Relaxed structures from a DFT study of P on Zr's site in ZrO2 (Pca21)

They can include metastable forms and reference structures, such as a clean host or a free molecule. Learned potentials proposed many of the starting structures, and made any amorphous part.

A periodic cell (O64PZr31, charge +1), relaxed in r2SCAN:
96
Lattice="10.5722 0 0 5.2861 -10.1442 0 5.2861 0 -10.1948" pbc="T T T"
Zr 13.381 -6.232 -10.157
Zr 10.752 -3.934 -10.185
Zr 16.001 -8.931 -10.145
P 10.85 -8.713 -10.13
Zr 18.643 -6.317 -10.131
Zr 8.158 -1.308 -10.067
O 20.322 -9.758 -9.296
O 14.772 -10.026 -8.887
O 17.321 -5.255 -8.902
O 12.047 -5.245 -8.862
O 9.423 -4.925 -8.884
O 14.664 -4.871 -8.895
O 12.147 -0.102 -8.866
O 6.903 -0.247 -8.848
O 11.262 -8.009 -8.647
O 11.406 -2.807 -8.47
O 16.602 -7.885 -8.394
O 13.968 -7.291 -8.405
O 6.09 -2.844 -8.415
O 8.785 -2.285 -8.352
O 14.023 -2.096 -8.385
O 8.666 -7.231 -8.329
Zr 5.224 -1.104 -7.775
Zr 13.129 -8.99 -7.655
Zr 18.352 -8.87 -7.59
Zr 10.456 -6.267 -7.603
Zr 15.697 -6.235 -7.609
Zr 7.794 -3.916 -7.607
Zr 13.098 -3.818 -7.624
Zr 10.517 -1.199 -7.593
O 9.189 -9.945 -6.492
O 14.449 -9.962 -6.371
O 6.524 -0.17 -6.371
O 6.492 -5.24 -6.344
O 11.783 -5.198 -6.345
O 9.162 -4.911 -6.347
O 14.418 -4.881 -6.344
O 11.814 -0.154 -6.288
O 12.428 -7.873 -5.983
O 12.49 -2.817 -5.865
O 4.588 -2.162 -5.877
O 7.195 -7.923 -5.825
O 9.834 -7.294 -5.848
O 15.117 -7.285 -5.836
O 7.232 -2.881 -5.83
O 9.881 -2.19 -5.841
Zr 10.729 -8.983 -5.117
Zr 16.003 -8.953 -5.055
Zr 8.085 -6.252 -5.07
Zr 13.358 -6.255 -5.097
Zr 5.43 -3.826 -5.09
Zr 8.101 -1.187 -5.092
Zr 13.409 -1.155 -5.104
Zr 10.735 -3.853 -5.041
O 14.641 -9.957 -3.842
O 9.336 -9.946 -3.842
O 6.701 -5.253 -3.797
O 12.014 -5.253 -3.801
O 9.362 -4.927 -3.806
O 14.652 -4.893 -3.803
O 6.696 -0.196 -3.818
O 12.002 -0.207 -3.663
O 11.269 -7.924 -3.353
O 8.693 -2.259 -3.353
O 3.37 -2.249 -3.361
O 5.995 -7.913 -3.302
O 13.935 -7.287 -3.29
O 6.013 -2.861 -3.285
O 8.592 -7.28 -3.244
O 11.289 -2.884 -3.245
Zr 12.998 -8.962 -2.555
Zr 5.128 -6.253 -2.582
Zr 7.776 -3.886 -2.559
Zr 5.066 -1.195 -2.551
Zr 7.68 -8.927 -2.451
Zr 10.399 -6.272 -2.54
Zr 13.049 -3.896 -2.54
Zr 10.341 -1.148 -2.464
O 8.771 -0.131 -1.484
O 8.913 -10.092 -1.252
O 9.132 -4.904 -1.252
O 6.486 -5.323 -1.238
O 11.764 -5.266 -1.245
O 3.846 -5.066 -1.236
O 6.276 -0.156 -1.22
O 6.003 -9.874 -1.077
O 12.471 -7.931 -0.756
O 9.758 -7.348 -0.789
O 7.212 -2.904 -0.77
O 1.899 -2.821 -0.79
O 4.548 -2.324 -0.788
O 9.854 -2.233 -0.717
O 4.628 -7.63 -0.632
O 7.076 -7.977 -0.544
Zr 10.739 -3.888 -0.005
Zr 8.038 -1.228 -0.009

A periodic cell (O64PZr31, charge -1), relaxed in r2SCAN:
96
Lattice="10.5722 0 0 5.2861 -10.1442 0 5.2861 0 -10.1948" pbc="T T T"
P 10.93 -8.409 -10.156
Zr 13.418 -6.201 -10.166
Zr 16.038 -3.886 -10.178
Zr 13.399 -1.152 -10.188
Zr 18.651 -6.263 -10.147
O 14.633 -9.964 -8.929
O 17.293 -5.283 -8.889
O 12.012 -5.248 -8.897
O 9.364 -4.87 -8.897
O 14.657 -4.927 -8.901
O 11.935 -0.214 -8.942
O 19.781 -10.013 -8.843
O 6.773 -0.272 -8.832
O 11.287 -7.875 -8.6
O 16.574 -7.962 -8.37
O 13.929 -7.294 -8.378
O 11.294 -2.891 -8.38
O 13.952 -2.268 -8.391
O 8.635 -7.237 -8.318
O 5.992 -2.903 -8.347
O 8.666 -2.22 -8.345
Zr 13.057 -9.017 -7.672
Zr 18.352 -9.001 -7.682
Zr 10.407 -1.197 -7.676
Zr 5.116 -1.128 -7.714
Zr 15.699 -6.289 -7.62
Zr 10.383 -6.209 -7.621
Zr 7.756 -3.875 -7.639
Zr 13.058 -3.884 -7.623
O 14.434 -9.963 -6.394
O 6.49 -0.168 -6.351
O 11.807 -0.201 -6.405
O 9.162 -9.941 -6.332
O 6.484 -5.267 -6.345
O 11.76 -5.251 -6.334
O 9.134 -4.888 -6.349
O 14.41 -4.91 -6.349
O 12.468 -7.928 -5.894
O 7.217 -7.959 -5.81
O 9.867 -7.269 -5.832
O 15.136 -7.276 -5.798
O 7.222 -2.888 -5.81
O 12.504 -2.885 -5.81
O 4.576 -2.195 -5.846
O 9.88 -2.187 -5.827
Zr 10.727 -8.97 -5.087
Zr 16.036 -8.983 -5.121
Zr 8.089 -6.285 -5.084
Zr 13.364 -6.272 -5.078
Zr 5.438 -3.873 -5.105
Zr 10.728 -3.864 -5.051
Zr 8.104 -1.193 -5.1
Zr 13.394 -1.193 -5.11
O 14.647 -9.951 -3.86
O 11.993 -0.168 -3.89
O 9.348 -9.977 -3.798
O 6.716 -5.268 -3.805
O 12.014 -5.261 -3.794
O 9.363 -4.918 -3.805
O 14.656 -4.892 -3.813
O 6.714 -0.203 -3.818
O 11.292 -7.951 -3.287
O 8.632 -7.294 -3.252
O 5.996 -2.889 -3.274
O 3.357 -2.215 -3.288
O 8.664 -2.235 -3.333
O 5.993 -7.968 -3.245
O 13.945 -7.264 -3.228
O 11.285 -2.891 -3.232
Zr 7.741 -9.045 -2.553
Zr 5.161 -6.239 -2.573
Zr 13.069 -8.997 -2.546
Zr 10.406 -6.274 -2.541
Zr 7.78 -3.872 -2.548
Zr 13.055 -3.893 -2.515
Zr 5.125 -1.194 -2.537
Zr 10.416 -1.141 -2.488
O 14.298 -10.127 -1.395
O 1.432 -0.415 -1.413
O 9.178 -9.914 -1.253
O 6.533 -5.263 -1.264
O 3.872 -4.945 -1.264
O 9.156 -4.871 -1.257
O 6.456 -0.169 -1.273
O 11.781 -5.298 -1.248
O 7.129 -7.955 -0.655
O 12.555 -7.966 -0.7
O 9.833 -7.265 -0.721
O 7.214 -2.874 -0.742
O 4.565 -2.207 -0.74
O 9.892 -2.216 -0.708
O 1.984 -2.979 -0.648
O 4.743 -7.167 -0.548
Zr 10.727 -8.972 -0.006
Zr 5.461 -3.882 -0.005
Zr 2.77 -1.167 -0.011

A periodic cell (O64PZr31, atomic moments summing to 0.7 μB), relaxed in r2SCAN:
96
Lattice="10.5722 0 0 5.2861 -10.1442 0 5.2861 0 -10.1948" pbc="T T T"
Zr 13.446 -6.172 -10.155
Zr 16.039 -3.879 -10.189
Zr 18.612 -6.266 -10.125
P 10.99 -8.345 -10.047
O 14.653 -9.966 -8.931
O 19.843 -9.94 -8.915
O 11.994 -5.27 -8.882
O 17.274 -5.266 -8.89
O 9.345 -4.853 -8.901
O 14.641 -4.905 -8.903
O 6.754 -0.187 -8.888
O 11.963 -0.203 -8.944
O 11.227 -7.905 -8.564
O 16.574 -7.949 -8.385
O 13.905 -7.282 -8.37
O 5.995 -2.871 -8.368
O 11.285 -2.896 -8.39
O 13.937 -2.205 -8.372
O 8.623 -7.21 -8.3
O 8.643 -2.185 -8.335
Zr 13.102 -9.031 -7.655
Zr 18.359 -8.989 -7.692
Zr 10.424 -1.2 -7.675
Zr 5.122 -1.103 -7.735
Zr 15.699 -6.284 -7.616
Zr 10.353 -6.145 -7.582
Zr 7.747 -3.855 -7.637
Zr 13.052 -3.864 -7.626
O 14.455 -9.961 -6.39
O 9.174 -9.935 -6.37
O 14.404 -4.905 -6.353
O 6.512 -0.174 -6.377
O 11.816 -0.195 -6.408
O 6.478 -5.26 -6.35
O 11.761 -5.231 -6.322
O 9.127 -4.879 -6.347
O 12.471 -7.926 -5.904
O 4.586 -2.188 -5.854
O 7.221 -7.961 -5.811
O 9.865 -7.261 -5.821
O 15.139 -7.273 -5.8
O 7.225 -2.893 -5.804
O 12.503 -2.88 -5.817
O 9.886 -2.186 -5.83
Zr 10.742 -8.972 -5.101
Zr 16.041 -8.984 -5.121
Zr 8.08 -6.285 -5.077
Zr 13.36 -6.272 -5.077
Zr 5.437 -3.865 -5.107
Zr 8.109 -1.2 -5.102
Zr 13.407 -1.192 -5.135
Zr 10.726 -3.853 -5.031
O 14.647 -9.958 -3.862
O 11.999 -0.188 -3.892
O 9.346 -9.976 -3.819
O 6.705 -5.278 -3.804
O 12.019 -5.263 -3.786
O 9.364 -4.929 -3.803
O 14.655 -4.893 -3.816
O 6.712 -0.21 -3.831
O 11.288 -7.954 -3.296
O 5.998 -2.899 -3.265
O 3.36 -2.221 -3.3
O 8.668 -2.246 -3.332
O 6.004 -7.986 -3.233
O 8.616 -7.295 -3.231
O 13.955 -7.273 -3.235
O 11.298 -2.901 -3.219
Zr 7.751 -9.071 -2.574
Zr 13.069 -9 -2.56
Zr 5.162 -6.247 -2.605
Zr 7.78 -3.881 -2.555
Zr 10.404 -6.284 -2.544
Zr 13.07 -3.903 -2.511
Zr 5.124 -1.2 -2.547
Zr 10.419 -1.139 -2.497
O 14.32 -10.103 -1.39
O 1.394 -0.377 -1.393
O 9.172 -9.932 -1.264
O 3.884 -5.029 -1.255
O 9.165 -4.864 -1.258
O 6.467 -0.182 -1.28
O 6.531 -5.33 -1.246
O 11.777 -5.302 -1.242
O 4.559 -2.232 -0.753
O 12.539 -7.961 -0.712
O 9.8 -7.28 -0.72
O 1.992 -2.977 -0.656
O 7.219 -2.901 -0.739
O 9.888 -2.206 -0.709
O 7.088 -8.028 -0.554
O 4.712 -7.363 -0.529
Zr 10.733 -8.98 -0.014
Zr 5.463 -3.896 -0.01
Zr 2.772 -1.163 -0.013
Zr 8.114 -1.152 -0.01

A periodic cell (O64PZr31, charge +1), relaxed in r2SCAN:
96
Lattice="10.5722 0 0 5.2861 -10.1442 0 5.2861 0 -10.1948" pbc="T T T"
Zr 13.496 -6.117 -10.171
Zr 10.771 -3.91 -10.192
Zr 16.056 -3.856 -10.177
Zr 15.977 -8.905 -10.133
Zr 18.655 -6.286 -10.139
Zr 8.132 -1.284 -10.051
Zr 13.359 -1.202 -10.106
O 14.713 -10.025 -8.898
O 19.859 -10.03 -8.874
O 11.298 -8.099 -8.918
O 12.049 -5.315 -8.875
O 17.338 -5.279 -8.909
O 9.422 -4.935 -8.908
O 14.704 -4.923 -8.893
O 11.987 -0.196 -8.878
O 6.851 -0.355 -8.781
O 13.997 -7.367 -8.501
O 16.648 -7.931 -8.389
O 8.718 -7.285 -8.378
O 6.069 -2.9 -8.375
O 11.365 -2.886 -8.411
O 8.776 -2.299 -8.355
O 14.008 -2.3 -8.376
Zr 13.113 -9.054 -7.681
Zr 18.42 -9.006 -7.67
Zr 5.136 -1.148 -7.706
Zr 10.429 -6.264 -7.617
Zr 15.717 -6.302 -7.612
Zr 7.784 -3.915 -7.618
Zr 13.072 -3.896 -7.593
Zr 10.487 -1.221 -7.612
O 14.444 -9.98 -6.38
O 6.496 -5.269 -6.361
O 9.171 -4.939 -6.383
O 14.416 -4.947 -6.352
O 9.177 -9.971 -6.328
O 11.758 -5.226 -6.33
O 6.517 -0.169 -6.336
O 11.826 -0.204 -6.304
O 12.398 -7.853 -6.097
O 9.842 -7.315 -5.9
O 15.106 -7.326 -5.853
O 7.224 -7.961 -5.829
O 7.246 -2.896 -5.816
O 12.508 -2.865 -5.822
O 4.574 -2.2 -5.841
O 9.877 -2.196 -5.821
Zr 10.739 -8.982 -5.107
Zr 16.04 -8.97 -5.083
Zr 8.094 -6.282 -5.116
Zr 13.343 -6.293 -5.1
Zr 5.447 -3.859 -5.109
Zr 8.1 -1.183 -5.086
Zr 13.394 -1.198 -5.068
Zr 10.735 -3.85 -5.042
O 9.361 -9.941 -3.786
O 14.65 -9.942 -3.831
O 6.717 -5.252 -3.825
O 12.025 -5.24 -3.802
O 9.36 -4.907 -3.822
O 14.649 -4.874 -3.831
O 6.712 -0.193 -3.799
O 12.001 -0.219 -3.667
O 11.337 -7.878 -3.401
O 6.052 -7.903 -3.338
O 8.69 -7.28 -3.329
O 13.965 -7.279 -3.305
O 6.019 -2.865 -3.288
O 3.375 -2.224 -3.302
O 8.704 -2.222 -3.318
O 11.285 -2.874 -3.23
Zr 7.806 -8.934 -2.613
Zr 5.154 -6.214 -2.643
Zr 10.45 -6.232 -2.573
Zr 7.77 -3.869 -2.564
Zr 13.02 -8.964 -2.533
Zr 13.061 -3.891 -2.538
Zr 5.093 -1.202 -2.516
Zr 10.32 -1.149 -2.454
O 8.805 -0.096 -1.415
O 6.525 -5.27 -1.27
O 3.879 -5.026 -1.261
O 9.197 -4.827 -1.269
O 8.874 -10.053 -1.241
O 11.8 -5.247 -1.246
O 6.264 -0.073 -1.248
O 6.023 -9.749 -0.981
O 7.222 -7.777 -0.82
O 4.724 -7.512 -0.78
O 9.829 -7.288 -0.825
O 7.233 -2.887 -0.757
O 1.922 -2.819 -0.777
O 12.523 -7.929 -0.732
O 4.578 -2.273 -0.744
O 9.916 -2.172 -0.675
P 5.881 -8.381 -0.25

A periodic cell (O64PZr31, charge +1), relaxed in r2SCAN:
96
Lattice="10.5722 0 0 5.2861 -10.1442 0 5.2861 0 -10.1948" pbc="T T T"
Zr 18.58 -6.279 -10.13
Zr 13.381 -6.231 -10.13
P 10.771 -8.41 -9.806
O 9.918 -9.648 -9.373
O 12.177 -0.076 -8.95
O 14.753 -10.009 -8.919
O 17.253 -5.274 -8.881
O 11.983 -5.231 -8.858
O 9.345 -4.861 -8.894
O 14.597 -4.885 -8.917
O 6.924 -0.285 -8.772
O 11.367 -2.815 -8.487
O 11.223 -7.871 -8.391
O 16.533 -7.903 -8.38
O 13.897 -7.268 -8.363
O 5.997 -2.893 -8.373
O 8.717 -2.249 -8.354
O 13.996 -2.049 -8.412
O 8.611 -7.196 -8.283
Zr 13.074 -3.797 -7.652
Zr 5.248 -1.122 -7.748
Zr 13.137 -9.008 -7.617
Zr 18.268 -8.844 -7.589
Zr 15.668 -6.233 -7.601
Zr 7.751 -3.868 -7.642
Zr 10.45 -1.221 -7.643
Zr 10.361 -6.109 -7.542
O 9.182 -9.921 -6.556
O 14.444 -9.972 -6.375
O 14.395 -4.866 -6.357
O 11.781 -0.147 -6.398
O 6.472 -5.255 -6.328
O 11.768 -5.183 -6.32
O 9.121 -4.858 -6.322
O 6.507 -0.158 -6.343
O 12.473 -7.919 -5.863
O 12.478 -2.817 -5.882
O 4.595 -2.161 -5.896
O 7.177 -7.945 -5.78
O 15.122 -7.267 -5.803
O 9.835 -7.245 -5.794
O 7.201 -2.877 -5.835
O 9.878 -2.19 -5.838
Zr 13.408 -1.155 -5.194
Zr 10.73 -8.95 -5.113
Zr 15.984 -8.982 -5.079
Zr 13.353 -6.245 -5.075
Zr 5.415 -3.85 -5.102
Zr 8.091 -1.208 -5.091
Zr 8.071 -6.266 -5.046
Zr 10.727 -3.844 -5.007
O 9.306 -9.965 -3.88
O 14.62 -9.977 -3.861
O 11.979 -0.2 -3.897
O 6.682 -5.291 -3.783
O 12.013 -5.266 -3.779
O 9.353 -4.952 -3.794
O 14.651 -4.907 -3.808
O 6.685 -0.221 -3.823
O 8.673 -2.297 -3.364
O 3.357 -2.24 -3.373
O 11.25 -7.976 -3.294
O 6.004 -2.902 -3.284
O 5.963 -8.02 -3.187
O 8.564 -7.314 -3.202
O 13.936 -7.291 -3.241
O 11.297 -2.916 -3.218
Zr 13.033 -9.006 -2.564
Zr 5.128 -6.279 -2.587
Zr 7.776 -3.914 -2.561
Zr 5.094 -1.206 -2.59
Zr 7.693 -9.109 -2.544
Zr 10.366 -6.317 -2.524
Zr 13.069 -3.894 -2.512
Zr 10.409 -1.17 -2.506
O 1.39 -0.478 -1.385
O 8.96 -0.035 -1.446
O 9.155 -9.955 -1.275
O 3.861 -5.065 -1.251
O 6.421 -0.227 -1.269
O 6.495 -5.391 -1.218
O 11.746 -5.329 -1.242
O 9.12 -4.918 -1.245
O 7.201 -2.931 -0.772
O 4.538 -2.288 -0.82
O 12.492 -7.953 -0.746
O 9.716 -7.334 -0.711
O 9.86 -2.254 -0.738
O 1.991 -3.019 -0.641
O 6.872 -8.27 -0.379
O 4.613 -7.426 -0.434
Zr 8.066 -1.239 -0.087
Zr 10.747 -8.99 -0.015
Zr 5.432 -3.93 -0.02
Zr 10.743 -3.909 -0.019
Zr 2.807 -1.208 -0.016

A periodic cell (O128PZr63, charge +1), relaxed in r2SCAN:
192
Lattice="0 10.1442 10.1948 0 10.1442 -10.1948 -10.5722 10.1442 0" pbc="T T T"
O -1.324 10.27 -8.885
O -3.83 15.025 -8.916
O -6.484 15.367 -8.916
O -9.008 19.938 -8.763
O -1.874 13.018 -8.373
O -7.117 18.005 -8.362
Zr -0.172 9.008 -7.708
Zr -2.773 11.283 -7.692
Zr -5.438 14.015 -7.64
Zr -8.1 16.367 -7.638
O -4.067 15.033 -6.367
O -6.706 15.401 -6.363
O -1.422 10.335 -6.349
O -9.368 20.134 -6.331
O -8.767 22.589 -6.076
O -0.74 12.995 -5.882
O -0.714 7.962 -5.831
O -3.358 12.328 -5.831
O -5.998 13.018 -5.836
O -8.63 17.404 -5.823
O -3.352 17.418 -5.835
O -5.987 18.108 -5.792
Zr -2.483 8.952 -5.097
Zr -5.101 11.323 -5.112
Zr -7.763 14.041 -5.114
Zr -2.494 14.008 -5.105
Zr -10.42 16.434 -5.123
Zr -5.121 16.405 -5.093
Zr -7.784 19.101 -5.085
Zr -10.436 21.459 -5.098
O -1.214 5.286 -3.819
O -3.87 9.951 -3.807
O -1.227 10.329 -3.805
O -6.504 10.358 -3.795
O -9.148 15.042 -3.825
O -3.859 15.034 -3.821
O -6.507 15.41 -3.816
O -1.225 15.381 -3.82
O -9.153 20.117 -3.804
O -3.864 20.096 -3.808
O -6.51 20.481 -3.811
O -9.155 25.188 -3.81
O -1.944 7.94 -3.27
O -4.569 12.352 -3.291
O -7.194 13.036 -3.308
O -1.928 13.006 -3.287
O -9.863 17.418 -3.284
O -4.572 17.412 -3.27
O -7.237 18.107 -3.262
O -1.885 18.072 -3.322
O -9.844 22.52 -3.348
O -7.237 23.154 -3.326
Zr -0.131 3.934 -2.631
Zr -8.042 11.368 -2.611
Zr -5.424 14.05 -2.565
Zr -8.099 16.42 -2.56
Zr -2.804 16.405 -2.556
Zr -2.803 6.241 -2.524
Zr -5.468 8.944 -2.532
Zr -0.181 8.958 -2.547
Zr -2.824 11.327 -2.542
Zr -0.162 14.037 -2.547
Zr -5.46 19.111 -2.536
Zr -8.107 21.478 -2.541
O -1.717 20.239 -1.417
O -1.421 5.109 -1.251
O -4.143 9.983 -1.25
O -1.467 10.306 -1.258
O -9.352 15.04 -1.265
O -4.058 15.025 -1.268
O -1.433 15.408 -1.267
O -6.665 15.463 -1.272
O -4.21 20.169 -1.259
O -6.79 20.469 -1.256
O -9.367 25.214 -1.256
O -6.888 10.301 -1.232
O -9.404 20.107 -1.25
O -9.794 10.541 -0.956
O -0.556 2.624 -0.783
O -0.732 7.903 -0.753
O -8.637 12.535 -0.818
O -6.034 13.022 -0.772
O -3.362 17.42 -0.755
O -6.023 23.167 -0.771
O -8.697 27.678 -0.795
O -3.341 7.243 -0.72
O -5.97 7.943 -0.711
O -3.373 12.342 -0.72
O -0.729 13.012 -0.75
O -8.643 17.398 -0.719
O -6.01 18.114 -0.699
O -0.709 18.096 -0.697
O -8.674 22.504 -0.749
O -3.329 22.488 -0.723
P -9.964 11.918 -0.25
Zr -5.128 6.241 0.002
Zr -2.498 8.951 0.006
Zr -5.141 11.362 0.022
Zr -2.485 14.037 -0.001
Zr -7.667 14.197 0.038
Zr -10.411 16.398 0.006
Zr -5.081 16.443 -0.005
Zr -7.792 19.102 0.012
Zr -10.429 21.478 0.01
Zr -5.182 21.485 0.01
Zr -7.774 24.18 -0.009
Zr -10.431 26.554 0.023
Zr -2.517 3.856 0.058
Zr -7.727 8.892 0.13
Zr -2.518 19.127 0.055
O -1.185 5.238 1.294
O -3.833 9.958 1.294
O -6.43 10.292 1.309
O -1.214 10.318 1.281
O -9.855 12.19 1.272
O -9.136 14.998 1.319
O -3.859 15.027 1.287
O -6.489 15.431 1.3
O -1.211 15.374 1.28
O -9.154 20.102 1.31
O -3.932 20.095 1.284
O -6.529 20.479 1.294
O -9.139 25.158 1.281
O -7.209 12.982 1.735
O -4.533 7.252 1.82
O -1.909 7.941 1.804
O -4.569 12.344 1.82
O -1.925 13.008 1.812
O -9.858 17.41 1.81
O -4.564 17.42 1.823
O -1.899 18.018 1.822
O -7.229 18.101 1.843
O -9.86 22.475 1.83
O -4.535 22.506 1.793
O -7.204 23.143 1.803
O -9.834 27.534 1.823
Zr -8.044 11.255 2.531
Zr -0.165 14.023 2.549
Zr -0.17 3.898 2.581
Zr -2.784 6.262 2.556
Zr -5.39 8.93 2.579
Zr -0.156 8.967 2.553
Zr -2.794 11.329 2.55
Zr -5.457 14.023 2.568
Zr -8.111 16.43 2.592
Zr -2.807 16.388 2.563
Zr -5.463 19.106 2.553
Zr -8.089 21.474 2.562
O -1.418 5.218 3.81
O -4.063 9.968 3.844
O -6.727 10.313 3.832
O -1.424 10.332 3.823
O -4.102 15.018 3.849
O -6.75 15.379 3.836
O -1.436 15.385 3.835
O -4.055 20.087 3.825
O -6.708 20.471 3.849
O -9.36 25.17 3.83
O -9.402 15.082 3.851
O -9.358 20.096 3.895
O -0.73 7.943 4.332
O -6.058 12.985 4.338
O -3.37 12.348 4.366
O -0.718 13.017 4.375
O -8.649 17.43 4.393
O -3.361 17.396 4.387
O -6.015 18.091 4.383
O -8.629 22.479 4.376
Zr -2.472 8.975 5.101
Zr -5.133 11.331 5.107
Zr -7.815 14.026 5.081
Zr -2.495 14.027 5.11
Zr -10.437 16.438 5.141
Zr -5.135 16.405 5.113
Zr -7.772 19.111 5.132
Zr -10.418 21.488 5.114
O -1.208 10.347 6.362
O -3.857 15.04 6.392
O -6.521 15.402 6.37
O -9.142 20.082 6.541
O -4.588 12.368 6.887
O -1.898 13.037 6.926
O -9.885 17.435 6.932
O -4.575 17.404 6.944
O -7.2 18.088 6.906
O -9.81 22.533 6.871
Zr -2.83 11.335 7.645
Zr -5.471 14.049 7.631
Zr -8.125 16.424 7.634
Zr -0.254 8.997 7.74
O -4.095 15.021 8.937
O -6.743 15.426 8.928

A periodic cell (O128PZr63, charge -1), relaxed in r2SCAN:
192
Lattice="0 10.1442 10.1948 0 10.1442 -10.1948 -10.5722 10.1442 0" pbc="T T T"
O -3.852 15.037 -8.919
O -6.491 15.39 -8.924
O -1.368 10.278 -8.845
O -9.068 20.02 -8.829
O -1.94 13.071 -8.326
O -7.175 18.063 -8.349
Zr -0.169 9.02 -7.716
Zr -2.791 11.301 -7.685
Zr -8.094 16.407 -7.654
Zr -5.447 14.03 -7.646
O -4.074 15.034 -6.371
O -6.715 15.4 -6.364
O -9.369 20.131 -6.354
O -1.414 10.356 -6.336
O -0.709 13.035 -5.852
O -8.691 22.53 -5.926
O -0.706 7.968 -5.829
O -3.354 12.33 -5.805
O -5.993 13.026 -5.816
O -8.628 17.405 -5.808
O -3.362 17.416 -5.835
O -5.989 18.111 -5.805
Zr -2.466 8.957 -5.108
Zr -5.108 11.327 -5.11
Zr -7.764 14.024 -5.092
Zr -2.49 14.026 -5.106
Zr -10.415 16.423 -5.121
Zr -5.127 16.403 -5.1
Zr -7.776 19.11 -5.107
Zr -10.421 21.478 -5.102
O -1.205 5.271 -3.819
O -3.859 9.959 -3.828
O -6.509 10.33 -3.824
O -1.214 10.328 -3.808
O -9.15 15.028 -3.818
O -3.859 15.03 -3.823
O -6.507 15.405 -3.817
O -1.211 15.382 -3.819
O -9.146 20.112 -3.821
O -3.862 20.085 -3.826
O -6.505 20.484 -3.829
O -9.138 25.188 -3.812
O -1.932 7.951 -3.272
O -4.579 12.33 -3.269
O -1.93 13.013 -3.288
O -9.862 17.408 -3.277
O -4.588 17.403 -3.27
O -7.231 18.112 -3.272
O -1.91 18.05 -3.348
O -9.855 22.494 -3.294
O -7.227 23.168 -3.299
O -7.229 13.025 -3.246
Zr -0.126 3.915 -2.582
Zr -5.443 8.965 -2.555
Zr -0.162 8.959 -2.557
Zr -8.107 11.258 -2.56
Zr -2.802 11.325 -2.559
Zr -5.456 14.026 -2.555
Zr -0.16 14.039 -2.551
Zr -8.087 16.41 -2.564
Zr -2.799 16.409 -2.556
Zr -5.451 19.111 -2.556
Zr -8.093 21.48 -2.556
Zr -2.797 6.251 -2.542
O -1.58 20.305 -1.401
O -1.419 5.225 -1.266
O -4.048 9.947 -1.276
O -1.425 10.329 -1.275
O -6.647 10.396 -1.264
O -9.318 15.042 -1.278
O -4.068 15.018 -1.268
O -6.689 15.44 -1.271
O -1.431 15.397 -1.272
O -9.368 20.107 -1.28
O -4.142 20.146 -1.278
O -6.743 20.476 -1.279
O -9.359 25.155 -1.268
O -3.343 7.254 -0.723
O -0.712 7.944 -0.734
O -5.987 7.962 -0.747
O -3.36 12.337 -0.732
O -8.734 12.354 -0.659
O -6.026 13.044 -0.714
O -0.72 13.017 -0.738
O -8.643 17.415 -0.738
O -3.359 17.416 -0.747
O -6.002 18.11 -0.72
O -0.686 18.079 -0.711
O -8.641 22.481 -0.728
O -3.294 22.478 -0.705
O -5.995 23.169 -0.749
O -8.589 27.472 -0.652
O -0.526 3.008 -0.544
Zr -2.493 3.889 0.037
Zr -5.133 6.264 -0.012
Zr -7.786 8.986 -0.014
Zr -2.484 8.963 -0.013
Zr -5.116 11.329 -0.014
P -10.207 11.903 0.025
Zr -2.481 14.036 -0.004
Zr -7.719 14.11 0.019
Zr -10.402 16.401 -0.011
Zr -5.096 16.422 -0.014
Zr -7.777 19.112 -0.015
Zr -2.47 19.142 0.012
Zr -10.415 21.476 -0.013
Zr -5.144 21.479 -0.005
Zr -7.768 24.184 -0.01
Zr -10.402 26.547 0.018
O -1.213 5.297 1.297
O -3.859 9.961 1.268
O -6.482 10.326 1.276
O -1.223 10.336 1.261
O -3.861 15.024 1.28
O -9.14 15.06 1.286
O -6.504 15.416 1.278
O -1.209 15.369 1.281
O -9.155 20.107 1.257
O -3.934 20.084 1.263
O -6.529 20.489 1.266
O -9.138 25.149 1.291
O -9.857 12.429 1.573
O -4.564 7.266 1.81
O -1.94 7.967 1.817
O -4.578 12.339 1.831
O -7.219 13.022 1.801
O -1.933 13.016 1.827
O -9.862 17.426 1.802
O -4.583 17.398 1.83
O -1.907 18.024 1.806
O -7.229 18.111 1.821
O -9.869 22.473 1.823
O -4.567 22.49 1.808
O -7.213 23.166 1.816
O -9.865 27.531 1.851
Zr -2.808 6.275 2.548
Zr -5.447 8.95 2.543
Zr -0.164 8.973 2.522
Zr -8.081 11.287 2.517
Zr -2.808 11.327 2.54
Zr -5.455 14.029 2.55
Zr -2.8 16.392 2.548
Zr -5.451 19.11 2.525
Zr -8.094 21.473 2.53
Zr -0.186 3.945 2.564
Zr -0.156 14.028 2.555
Zr -8.1 16.426 2.559
O -1.436 5.271 3.834
O -4.072 9.969 3.821
O -6.726 10.333 3.813
O -1.418 10.339 3.806
O -4.083 15.015 3.844
O -9.382 15.07 3.839
O -6.729 15.401 3.825
O -1.432 15.397 3.834
O -9.35 20.106 3.79
O -4.053 20.094 3.812
O -6.699 20.483 3.816
O -9.361 25.176 3.837
O -0.705 7.959 4.335
O -3.342 12.335 4.385
O -6.012 13.019 4.367
O -0.707 13.037 4.395
O -8.643 17.424 4.374
O -3.346 17.401 4.38
O -5.99 18.095 4.36
O -8.636 22.487 4.357
Zr -2.465 8.962 5.089
Zr -5.122 11.332 5.091
Zr -7.786 14.038 5.084
Zr -2.476 14.029 5.114
Zr -10.423 16.437 5.133
Zr -5.123 16.405 5.098
Zr -7.758 19.113 5.078
Zr -10.408 21.464 5.074
O -1.212 10.345 6.339
O -9.146 20.141 6.298
O -3.849 15.034 6.386
O -6.497 15.403 6.369
O -4.58 12.344 6.905
O -9.859 17.42 6.945
O -4.569 17.407 6.926
O -7.209 18.098 6.899
O -9.858 22.481 6.942
O -1.908 13.045 6.981
Zr -2.8 11.307 7.636
Zr -5.447 14.038 7.631
Zr -0.156 9.014 7.714
Zr -8.095 16.423 7.66
O -9.121 19.885 8.771
O -4.074 15.028 8.928
O -6.705 15.396 8.915
